Crystal record: Rb2ZrCl4Br2 (I4/m)

The starting structure is a calculated one, made by putting other elements into a structure from the Materials Project or the Crystallography Open Database and relaxing it with the learned potential PET-OMat.

How was it computed?
Our DFT code relaxed the cell in HSE06, with our DFT code's soft PAW datasets, plane waves to 420 eV, Gaussian smearing of 0.02 eV. A copy was also relaxed with r2SCAN (our DFT code) and the machine-learned potential PET-OMat-S+D3(BJ).

Computing times, on virtual CPUs of a shared AMD EPYC server
Method | k-points | One run
HSE06 (our DFT code) | 5×5×5 | 58 s on 4 CPUs
HSE06 (VASP) | 2×2×2 | not given
r2SCAN (our DFT code) | 5×5×5 | 57 s on 1 CPU
rSCAN (GPAW) | 5×5×5 | not given
TASK (GPAW) | 5×5×5 | not given
DD-RSH-CAM (VASP) | 3×3×3 | not given
PET-OMat-S+D3(BJ) | n/a | under 1 s on 1 CPU
One run is the wall time to compute the 9-atom cell from scratch, at fixed geometry with those k-points, plus any analysis of its bands, orbitals and charges, which differs between methods. One run of DD-RSH-CAM (VASP) leaves out the run for its permittivity. Semilocal runs correct the energies, forces and stresses of HSE06 (VASP) for a coarse k-mesh, and a single run's time leaves them out.

The formation energy's elemental references include the Br2 molecule.

Where are the atoms?
Tetragonal, I4/m (No. 87), with a = 7.447 Å, c = 10.872 Å
Cl 8h (0.182, 0.276, 0)
Br 4e (0, 0, 0.2434)
Rb 4d (0, 1/2, 1/4)
Zr 2a (0, 0, 0)

What is known of its stability?
At 0 K, HSE06 finds no imaginary vibration at the zone centre.

What does the calculation predict?
Property | HSE06 | r2SCAN | PET-OMat-S+D3(BJ)
Band gap (eV) | 4.56 | 3.63 | n/a
Formation energy (eV/atom) | −2.040 | −2.188 | −2.153
Volume per atom (Å³) | 33.50 | 31.76 | 30.94
Bulk modulus (GPa) | n/a | n/a | 13
Shear modulus (GPa) | n/a | n/a | 6
Debye temperature from elasticity (K) | n/a | n/a | 138

In HSE06 the gap is nearly direct; the valence edge is mainly Br p and Cl p; the conduction edge is mainly Zr d. The hybrid DD-RSH-CAM in the program VASP disagrees on the band gap, giving 6.62 eV. LDA in the program VASP disagrees on the volume per atom, giving 27.71 Å³. SCAN in the program VASP has no result, as its relaxation didn't settle in 14 steps.